Relaxed structures: Ti4MnRh3

Films of Ti4MnRh3 with (110) faces were cut to different thicknesses. Each has the bulk's composition, and bare surfaces. The in-plane lattice was held at the bulk's, and all atoms relaxed.

Ti4MnRh3 (P4/mmm), relaxed in PBEsol:
{"group": "P4/mmm", "cell": {"a": 2.961, "c": 12.733}, "sites": [["Mn", "1c", 0.5, 0.5, 0], ["Rh", "1d", 0.5, 0.5, 0.5], ["Rh", "2h", 0.5, 0.5, 0.241], ["Ti", "2g", 0, 0, 0.1116], ["Ti", "2g", 0, 0, 0.3696]]}

Ti4MnRh3 (P4/mmm), relaxed in r2SCAN+rVV10:
{"group": "P4/mmm", "cell": {"a": 2.987, "c": 12.671}, "sites": [["Mn", "1c", 0.5, 0.5, 0], ["Rh", "1d", 0.5, 0.5, 0.5], ["Rh", "2h", 0.5, 0.5, 0.2421], ["Ti", "2g", 0, 0, 0.1122], ["Ti", "2g", 0, 0, 0.3701]]}

The (110) surface of Ti4MnRh3 (P4/mmm), 4.2 Å film, relaxed in r2SCAN:
16
Lattice="12.7099 0 0 0 4.2351 0 0 0 15.094" pbc="T T F"
Ti 4.737 2.118 6.439
Ti 7.973 2.118 6.439
Ti 1.445 2.118 6.521
Ti 11.265 2.118 6.521
Rh 3.247 0 6.626
Rh 6.355 0 6.634
Rh 9.463 0 6.626
Mn 0 0 6.684
Mn 0 2.118 8.41
Rh 3.247 2.118 8.468
Rh 6.355 2.118 8.46
Rh 9.463 2.118 8.468
Ti 1.445 0 8.573
Ti 11.265 0 8.573
Ti 4.737 0 8.655
Ti 7.973 0 8.655

The (110) surface of Ti4MnRh3 (P4/mmm), 4.2 Å film, relaxed in PBEsol:
16
Lattice="12.7333 0 0 0 4.188 0 0 0 15.094" pbc="T T F"
Ti 4.747 2.094 6.439
Ti 7.986 2.094 6.439
Ti 1.448 2.094 6.53
Ti 11.285 2.094 6.53
Rh 3.249 0 6.637
Rh 6.367 0 6.644
Rh 9.484 0 6.637
Mn 0 0 6.692
Mn 0 2.094 8.402
Rh 6.367 2.094 8.45
Rh 3.249 2.094 8.457
Rh 9.484 2.094 8.457
Ti 1.448 0 8.564
Ti 11.285 0 8.564
Ti 4.747 0 8.655
Ti 7.986 0 8.655

The (110) surface of Ti4MnRh3 (P4/mmm), 4.2 Å film, relaxed in r2SCAN+rVV10:
16
Lattice="12.6689 0 0 0 4.2243 0 0 0 15.094" pbc="T T F"
Ti 4.724 2.112 6.433
Ti 7.945 2.112 6.433
Ti 1.445 2.112 6.516
Ti 11.224 2.112 6.516
Rh 3.233 0 6.627
Rh 6.334 0 6.635
Rh 9.436 0 6.627
Mn 0 0 6.684
Mn 0 2.112 8.41
Rh 3.233 2.112 8.467
Rh 6.334 2.112 8.459
Rh 9.436 2.112 8.467
Ti 1.445 0 8.578
Ti 11.224 0 8.578
Ti 4.724 0 8.661
Ti 7.945 0 8.661

The (110) surface of Ti4MnRh3 (P4/mmm), 6.3 Å film, relaxed in r2SCAN:
24
Lattice="12.7099 0 0 0 4.2351 0 0 0 17.188" pbc="T T F"
Ti 4.759 2.118 6.32
Ti 7.951 2.118 6.32
Ti 1.467 2.118 6.48
Ti 11.242 2.118 6.48
Rh 3.217 0 6.596
Rh 6.355 0 6.594
Rh 9.493 0 6.596
Mn 0 0 6.652
Ti 1.457 0 8.594
Ti 4.746 0 8.594
Ti 7.964 0 8.594
Ti 11.253 0 8.594
Mn 0 2.118 8.594
Rh 3.259 2.118 8.594
Rh 6.355 2.118 8.594
Rh 9.451 2.118 8.594
Mn 0 0 10.536
Rh 3.217 0 10.592
Rh 6.355 0 10.594
Rh 9.493 0 10.592
Ti 1.467 2.118 10.708
Ti 11.242 2.118 10.708
Ti 4.759 2.118 10.868
Ti 7.951 2.118 10.868

The (110) surface of Ti4MnRh3 (P4/mmm), 6.3 Å film, relaxed in PBEsol:
24
Lattice="12.7333 0 0 0 4.188 0 0 0 17.188" pbc="T T F"
Ti 4.768 2.094 6.344
Ti 7.965 2.094 6.344
Ti 1.458 2.094 6.505
Ti 11.275 2.094 6.505
Rh 3.225 0 6.615
Rh 6.367 0 6.609
Rh 9.508 0 6.615
Mn 0 0 6.677
Ti 1.46 0 8.594
Ti 4.755 0 8.594
Ti 7.978 0 8.594
Ti 11.273 0 8.594
Mn 0 2.094 8.594
Rh 3.243 2.094 8.594
Rh 6.367 2.094 8.594
Rh 9.491 2.094 8.594
Mn 0 0 10.511
Rh 3.225 0 10.573
Rh 6.367 0 10.579
Rh 9.508 0 10.573
Ti 1.458 2.094 10.683
Ti 11.275 2.094 10.683
Ti 4.768 2.094 10.844
Ti 7.965 2.094 10.844

The (110) surface of Ti4MnRh3 (P4/mmm), 6.3 Å film, relaxed in r2SCAN+rVV10:
24
Lattice="12.6689 0 0 0 4.2243 0 0 0 17.188" pbc="T T F"
Ti 4.744 2.112 6.315
Ti 7.925 2.112 6.315
Ti 1.467 2.112 6.48
Ti 11.201 2.112 6.48
Rh 3.205 0 6.6
Rh 6.334 0 6.598
Rh 9.464 0 6.6
Mn 0 0 6.653
Ti 1.456 0 8.594
Ti 4.732 0 8.594
Ti 7.937 0 8.594
Ti 11.213 0 8.594
Mn 0 2.112 8.594
Rh 3.246 2.112 8.594
Rh 6.334 2.112 8.594
Rh 9.423 2.112 8.594
Mn 0 0 10.535
Rh 3.205 0 10.588
Rh 6.334 0 10.59
Rh 9.464 0 10.588
Ti 1.467 2.112 10.708
Ti 11.201 2.112 10.708
Ti 4.744 2.112 10.873
Ti 7.925 2.112 10.873

The (110) surface of Ti4MnRh3 (P4/mmm), 8.4 Å film, relaxed in r2SCAN:
32
Lattice="12.7099 0 0 0 4.2351 0 0 0 19.282" pbc="T T F"
Ti 4.747 2.118 6.273
Ti 7.963 2.118 6.273
Ti 1.452 2.118 6.438
Ti 11.258 2.118 6.438
Rh 3.228 0 6.581
Rh 6.355 0 6.571
Rh 9.481 0 6.581
Mn 0 0 6.678
Ti 1.449 0 8.549
Ti 4.73 0 8.516
Ti 7.98 0 8.516
Ti 11.261 0 8.549
Mn 0 2.118 8.569
Rh 3.216 2.118 8.572
Rh 6.355 2.118 8.564
Rh 9.494 2.118 8.572
Mn 0 0 10.713
Rh 3.216 0 10.71
Rh 6.355 0 10.718
Rh 9.494 0 10.71
Ti 1.449 2.118 10.733
Ti 11.261 2.118 10.733
Ti 4.73 2.118 10.766
Ti 7.98 2.118 10.766
Mn 0 2.118 12.604
Rh 3.228 2.118 12.701
Rh 6.355 2.118 12.711
Rh 9.481 2.118 12.701
Ti 1.452 0 12.844
Ti 11.258 0 12.844
Ti 4.747 0 13.009
Ti 7.963 0 13.009

The (110) surface of Ti4MnRh3 (P4/mmm), 8.4 Å film, relaxed in PBEsol:
32
Lattice="12.7333 0 0 0 4.188 0 0 0 19.282" pbc="T T F"
Ti 4.76 2.094 6.318
Ti 7.973 2.094 6.318
Ti 1.445 2.094 6.478
Ti 11.288 2.094 6.478
Rh 3.23 0 6.611
Rh 6.367 0 6.605
Rh 9.503 0 6.611
Mn 0 0 6.696
Ti 4.736 0 8.539
Ti 7.998 0 8.539
Ti 1.448 0 8.562
Ti 11.285 0 8.562
Mn 0 2.094 8.575
Rh 3.189 2.094 8.586
Rh 6.367 2.094 8.575
Rh 9.544 2.094 8.586
Mn 0 0 10.707
Rh 3.189 0 10.696
Rh 6.367 0 10.707
Rh 9.544 0 10.696
Ti 1.448 2.094 10.72
Ti 4.736 2.094 10.743
Ti 7.998 2.094 10.743
Ti 11.285 2.094 10.72
Mn 0 2.094 12.586
Rh 3.23 2.094 12.671
Rh 6.367 2.094 12.677
Rh 9.503 2.094 12.671
Ti 1.445 0 12.804
Ti 11.288 0 12.804
Ti 4.76 0 12.964
Ti 7.973 0 12.964

The (110) surface of Ti4MnRh3 (P4/mmm), 8.4 Å film, relaxed in r2SCAN+rVV10:
32
Lattice="12.6689 0 0 0 4.2243 0 0 0 19.282" pbc="T T F"
Ti 4.731 2.112 6.272
Ti 7.938 2.112 6.272
Ti 1.452 2.112 6.437
Ti 11.217 2.112 6.437
Rh 3.213 0 6.586
Rh 6.334 0 6.577
Rh 9.455 0 6.586
Mn 0 0 6.678
Ti 4.716 0 8.519
Ti 7.953 0 8.519
Ti 1.446 0 8.552
Ti 11.223 0 8.552
Mn 0 2.112 8.571
Rh 3.204 2.112 8.575
Rh 6.334 2.112 8.568
Rh 9.465 2.112 8.575
Mn 0 0 10.711
Rh 3.204 0 10.707
Rh 6.334 0 10.714
Rh 9.465 0 10.707
Ti 1.446 2.112 10.73
Ti 11.223 2.112 10.73
Ti 4.716 2.112 10.763
Ti 7.953 2.112 10.763
Mn 0 2.112 12.604
Rh 3.213 2.112 12.696
Rh 6.334 2.112 12.705
Rh 9.455 2.112 12.696
Ti 1.452 0 12.845
Ti 11.217 0 12.845
Ti 4.731 0 13.011
Ti 7.938 0 13.011

The (110) surface of Ti4MnRh3 (P4/mmm), 10.5 Å film, relaxed in r2SCAN:
40
Lattice="12.7099 0 0 0 4.2351 0 0 0 21.3761" pbc="T T F"
Ti 4.739 2.118 6.236
Ti 7.97 2.118 6.236
Ti 1.457 2.118 6.402
Ti 11.253 2.118 6.402
Rh 3.22 0 6.561
Rh 6.355 0 6.557
Rh 9.49 0 6.561
Mn 0 0 6.65
Ti 1.446 0 8.525
Ti 4.723 0 8.477
Ti 7.986 0 8.477
Ti 11.264 0 8.525
Mn 0 2.118 8.568
Rh 3.179 2.118 8.57
Rh 6.355 2.118 8.574
Rh 9.53 2.118 8.57
Mn 0 0 10.688
Rh 3.184 0 10.688
Rh 6.355 0 10.688
Rh 9.526 0 10.688
Ti 1.436 2.118 10.688
Ti 4.718 2.118 10.688
Ti 7.991 2.118 10.688
Ti 11.274 2.118 10.688
Mn 0 2.118 12.808
Rh 3.179 2.118 12.806
Rh 6.355 2.118 12.802
Rh 9.53 2.118 12.806
Ti 1.446 0 12.851
Ti 4.723 0 12.899
Ti 7.986 0 12.899
Ti 11.264 0 12.851
Mn 0 0 14.726
Rh 3.22 0 14.815
Rh 6.355 0 14.819
Rh 9.49 0 14.815
Ti 1.457 2.118 14.974
Ti 11.253 2.118 14.974
Ti 4.739 2.118 15.14
Ti 7.97 2.118 15.14

The (110) surface of Ti4MnRh3 (P4/mmm), 10.5 Å film, relaxed in PBEsol:
40
Lattice="12.7333 0 0 0 4.188 0 0 0 21.3761" pbc="T T F"
Ti 4.763 2.094 6.32
Ti 7.971 2.094 6.32
Ti 1.452 2.094 6.456
Ti 11.281 2.094 6.456
Rh 3.218 0 6.609
Rh 6.367 0 6.607
Rh 9.516 0 6.609
Mn 0 0 6.683
Ti 4.727 0 8.534
Ti 8.006 0 8.534
Ti 1.441 0 8.553
Ti 11.292 0 8.553
Mn 0 2.094 8.579
Rh 3.147 2.094 8.59
Rh 6.367 2.094 8.58
Rh 9.587 2.094 8.59
Mn 0 0 10.688
Rh 3.141 0 10.688
Rh 6.367 0 10.688
Rh 9.592 0 10.688
Ti 1.429 2.094 10.688
Ti 4.72 2.094 10.688
Ti 8.014 2.094 10.688
Ti 11.304 2.094 10.688
Ti 1.441 0 12.823
Ti 4.727 0 12.842
Ti 8.006 0 12.842
Ti 11.292 0 12.823
Mn 0 2.094 12.797
Rh 3.147 2.094 12.786
Rh 6.367 2.094 12.796
Rh 9.587 2.094 12.786
Mn 0 0 14.694
Rh 3.218 0 14.767
Rh 6.367 0 14.769
Rh 9.516 0 14.767
Ti 1.452 2.094 14.92
Ti 11.281 2.094 14.92
Ti 4.763 2.094 15.056
Ti 7.971 2.094 15.056

The (110) surface of Ti4MnRh3 (P4/mmm), 10.5 Å film, relaxed in r2SCAN+rVV10:
40
Lattice="12.6689 0 0 0 4.2243 0 0 0 21.3761" pbc="T T F"
Ti 4.724 2.112 6.236
Ti 7.945 2.112 6.236
Ti 1.457 2.112 6.403
Ti 11.212 2.112 6.403
Rh 3.205 0 6.569
Rh 6.334 0 6.564
Rh 9.464 0 6.569
Mn 0 0 6.654
Ti 1.442 0 8.53
Ti 4.709 0 8.483
Ti 7.96 0 8.483
Ti 11.227 0 8.53
Mn 0 2.112 8.572
Rh 3.169 2.112 8.575
Rh 6.334 2.112 8.578
Rh 9.5 2.112 8.575
Mn 0 0 10.688
Rh 3.172 0 10.688
Rh 6.334 0 10.688
Rh 9.497 0 10.688
Ti 1.433 2.112 10.688
Ti 4.704 2.112 10.688
Ti 7.965 2.112 10.688
Ti 11.236 2.112 10.688
Ti 1.442 0 12.846
Ti 11.227 0 12.846
Mn 0 2.112 12.804
Rh 3.169 2.112 12.801
Rh 6.334 2.112 12.798
Rh 9.5 2.112 12.801
Ti 4.709 0 12.893
Ti 7.96 0 12.893
Mn 0 0 14.722
Rh 3.205 0 14.807
Rh 6.334 0 14.812
Rh 9.464 0 14.807
Ti 1.457 2.112 14.974
Ti 11.212 2.112 14.974
Ti 4.724 2.112 15.14
Ti 7.945 2.112 15.14
